Relaxed structures: SrAg3Ga

One point defect at a time was put into SrAg3Ga: Ga vacancy; Ga interstitial. The perfect cell has 25 atoms. Its lattice was held, and the atoms relaxed.

A neutral Ga vacancy in SrAg3Ga (I4mm), 25-atom cell, relaxed in r2SCAN:
{"group": "I4", "cell": {"a": 10.677, "c": 9.95}, "sites": [["Ag", "2a", 0, 0, 0.311], ["Ag", "4b", 0, 0.5, 0.0661], ["Ag", "8c", 0.0747, 0.1754, 0.5393], ["Ag", "8c", 0.0774, 0.174, 0.0888], ["Ag", "8c", 0.1137, 0.705, 0.9285], ["Ga", "8c", 0.1192, 0.7006, 0.6579], ["Sr", "2a", 0, 0, 0.8083], ["Sr", "8c", 0.1166, 0.6785, 0.3068]]}

A neutral Ga vacancy in SrAg3Ga (I4mm), 25-atom cell, relaxed in PBEsol:
{"group": "I4", "cell": {"a": 10.458, "c": 10.048}, "sites": [["Ag", "2a", 0, 0, 0.3104], ["Ag", "4b", 0, 0.5, 0.0652], ["Ag", "8c", 0.0746, 0.1761, 0.5381], ["Ag", "8c", 0.0768, 0.1752, 0.0881], ["Ag", "8c", 0.1134, 0.7055, 0.9272], ["Ga", "8c", 0.1185, 0.7023, 0.6609], ["Sr", "2a", 0, 0, 0.8088], ["Sr", "8c", 0.1144, 0.6802, 0.3075]]}

A neutral Ga interstitial in SrAg3Ga (I4mm), 25-atom cell, relaxed in r2SCAN:
26
Lattice="7.1623 2.3874 4.9751 2.3874 -7.1623 -4.9751 -2.3874 7.1623 -4.9751" pbc="T T T"
Ag 2.382 -0.044 -7.716
Ag 0.1 2.138 -7.686
Sr 2.518 -2.419 -5.002
Sr 2.318 1.859 -5.038
Ga 4.853 -4.728 -3.695
Ga 4.902 0.072 -3.691
Ga 0.214 4.719 -3.702
Ga 0.048 0.033 -3.588
Ga 4.871 4.918 -3.588
Ag 5.082 -2.312 -2.718
Ag 7.337 -0.105 -2.664
Ag 4.791 2.486 -2.71
Ag 2.51 -0.183 -2.572
Ag -0.109 2.402 -2.559
Ag 2.51 4.829 -2.322
Ag 2.573 -2.629 -1.318
Ag 2.368 2.295 -1.292
Ag 2.435 7.34 -1.296
Ag 7.196 2.242 -1.201
Ga 7.314 -2.23 -1.115
Sr 0.064 -0.06 -0.106
Sr 4.927 4.798 -0.131
Ag 4.967 -2.429 -0.013
Sr 4.835 0.487 -0.038
Ag 7.307 0.092 2.423
Ag 4.798 2.694 2.481

A neutral Ga interstitial in SrAg3Ga (I4mm), 25-atom cell, relaxed in PBEsol:
26
Lattice="7.0156 2.3385 5.024 2.3385 -7.0156 -5.024 -2.3385 7.0156 -5.024" pbc="T T T"
Ag 2.2 -0.12 -7.754
Ag -0.003 1.911 -7.732
Sr 2.274 1.797 -5.085
Sr 2.513 -2.337 -4.972
Ga 0.13 4.654 -4.01
Ga 4.847 0.058 -3.894
Ga 4.7 -4.615 -3.57
Ga 4.68 4.729 -3.619
Ga 0.092 0.076 -3.518
Ag 5.115 -2.183 -2.771
Ag 7.198 -0.023 -2.728
Ag 4.698 2.318 -2.656
Ag 0.007 2.475 -2.578
Ag 2.58 -0.069 -2.536
Ag 2.278 4.644 -2.47
Ag 2.599 -2.633 -1.54
Ag 2.331 7.158 -1.422
Ga 7.271 -2.051 -1.101
Ag 2.357 2.295 -1.116
Ag 7.015 2.124 -1.025
Sr 0.067 -0.053 -0.171
Sr 4.8 4.705 -0.201
Ag 4.898 -2.388 -0.121
Sr 4.685 0.479 0.139
Ag 7.151 0.053 2.427
Ag 4.721 2.721 2.57
